Relaxed structures: BaSr2Cu

Films of BaSr2Cu with (11-20) faces were cut to different thicknesses. Each has the bulk's composition, and bare surfaces. Indices refer to the conventional cell of the ordered crystal (R-3m). The in-plane lattice was held at the bulk's, and all atoms relaxed.

BaSr2Cu (R-3m), relaxed in PBEsol:
{"group": "R-3m", "cell": {"a": 4.345, "c": 31.998}, "sites": [["Ba", "3a", 0, 0, 0], ["Cu", "3b", 0, 0, 0.5], ["Sr", "6c", 0, 0, 0.2198]]}

The (11-20) surface of BaSr2Cu (R-3m), 4.3 Å film, relaxed in r2SCAN:
8
Lattice="11.3084 0.026 0 -1.7607 7.4866 0 0 0 15.1725" pbc="T T F"
Ba -0.88 3.743 6.271
Sr 3.344 1.933 6.621
Sr 6.203 5.58 6.621
Cu 5.654 0.013 6.661
Cu 4.774 3.756 8.512
Sr 7.084 1.836 8.551
Sr 2.464 5.676 8.551
Ba 0 0 8.901

The (11-20) surface of BaSr2Cu (R-3m), 4.3 Å film, relaxed in PBEsol:
8
Lattice="10.9572 -0.0001 0 -1.7229 7.3259 0 0 0 15.1725" pbc="T T F"
Ba -0.861 3.663 6.312
Cu 5.479 0 6.591
Sr 3.225 1.932 6.638
Sr 6.01 5.394 6.638
Sr 6.871 1.731 8.535
Sr 2.363 5.594 8.535
Cu 4.617 3.663 8.581
Ba 0 0 8.86

The (11-20) surface of BaSr2Cu (R-3m), 6.5 Å film, relaxed in r2SCAN:
12
Lattice="11.3084 0.026 0 -1.7607 7.4866 0 0 0 17.345" pbc="T T F"
Cu 5.654 0.013 6.414
Ba -0.88 3.743 6.451
Sr 3.37 2.047 6.602
Sr 6.178 5.465 6.602
Ba 0 0 8.672
Sr 6.98 1.656 8.672
Cu 4.774 3.756 8.672
Sr 2.568 5.857 8.672
Sr 3.37 2.047 10.743
Sr 6.178 5.465 10.743
Cu 5.654 0.013 10.931
Ba -0.88 3.743 10.894

The (11-20) surface of BaSr2Cu (R-3m), 6.5 Å film, relaxed in PBEsol:
12
Lattice="10.9572 -0.0001 0 -1.7229 7.3259 0 0 0 17.345" pbc="T T F"
Cu 5.479 0 6.416
Sr 3.228 2.003 6.639
Ba -0.861 3.663 6.554
Sr 6.006 5.323 6.639
Ba 0 0 8.672
Sr 6.775 1.575 8.672
Cu 4.617 3.663 8.672
Sr 2.46 5.751 8.672
Sr 3.228 2.003 10.706
Sr 6.006 5.323 10.706
Ba -0.861 3.663 10.791
Cu 5.479 0 10.929

The (11-20) surface of BaSr2Cu (R-3m), 8.7 Å film, relaxed in r2SCAN:
16
Lattice="11.3084 0.026 0 -1.7607 7.4866 0 0 0 19.5174" pbc="T T F"
Ba -0.88 3.743 6.235
Cu 5.654 0.013 6.331
Sr 3.348 2.045 6.694
Sr 6.199 5.468 6.694
Sr 7.013 1.68 8.561
Sr 2.535 5.833 8.561
Cu 4.774 3.756 8.733
Ba 0 0 8.824
Ba -0.88 3.743 10.693
Cu 5.654 0.013 10.785
Sr 3.415 2.089 10.957
Sr 6.132 5.423 10.957
Sr 7.08 1.724 12.824
Sr 2.468 5.788 12.824
Cu 4.774 3.756 13.187
Ba 0 0 13.283

The (11-20) surface of BaSr2Cu (R-3m), 8.7 Å film, relaxed in PBEsol:
16
Lattice="10.9572 -0.0001 0 -1.7229 7.3259 0 0 0 19.5174" pbc="T T F"
Cu 5.479 0 6.373
Ba -0.861 3.663 6.378
Sr 3.22 2 6.716
Sr 6.014 5.326 6.716
Sr 6.811 1.609 8.59
Sr 2.423 5.717 8.59
Cu 4.617 3.663 8.738
Ba 0 0 8.834
Ba -0.861 3.663 10.683
Cu 5.479 0 10.78
Sr 3.285 2.054 10.927
Sr 5.949 5.272 10.927
Sr 6.876 1.663 12.802
Sr 2.359 5.663 12.802
Ba 0 0 13.14
Cu 4.617 3.663 13.144

The (11-20) surface of BaSr2Cu (R-3m), 10.9 Å film, relaxed in r2SCAN:
20
Lattice="11.3084 0.026 0 -1.7607 7.4866 0 0 0 21.6899" pbc="T T F"
Ba -0.88 3.743 6.307
Cu 5.654 0.013 6.396
Sr 3.372 2.046 6.58
Sr 6.176 5.467 6.58
Ba 0 0 8.641
Sr 7.022 1.665 8.606
Cu 4.774 3.756 8.624
Sr 2.526 5.847 8.606
Cu 5.654 0.013 10.845
Sr 3.386 2.091 10.845
Ba -0.88 3.743 10.845
Sr 6.162 5.421 10.845
Ba 0 0 13.049
Sr 7.022 1.665 13.084
Cu 4.774 3.756 13.066
Sr 2.526 5.847 13.084
Sr 3.372 2.046 15.11
Sr 6.176 5.467 15.11
Cu 5.654 0.013 15.294
Ba -0.88 3.743 15.383

The (11-20) surface of BaSr2Cu (R-3m), 10.9 Å film, relaxed in PBEsol:
20
Lattice="10.9572 -0.0001 0 -1.7229 7.3259 0 0 0 21.6899" pbc="T T F"
Cu 5.479 0 6.426
Ba -0.861 3.663 6.487
Sr 3.237 2.001 6.644
Sr 5.997 5.325 6.644
Sr 6.813 1.592 8.637
Sr 2.422 5.734 8.637
Ba 0 0 8.715
Cu 4.617 3.663 8.668
Cu 5.479 0 10.845
Sr 3.251 2.042 10.845
Ba -0.861 3.663 10.845
Sr 5.983 5.284 10.845
Ba 0 0 12.974
Cu 4.617 3.663 13.022
Sr 6.813 1.592 13.053
Sr 2.422 5.734 13.053
Sr 3.237 2.001 15.046
Sr 5.997 5.325 15.046
Ba -0.861 3.663 15.203
Cu 5.479 0 15.264
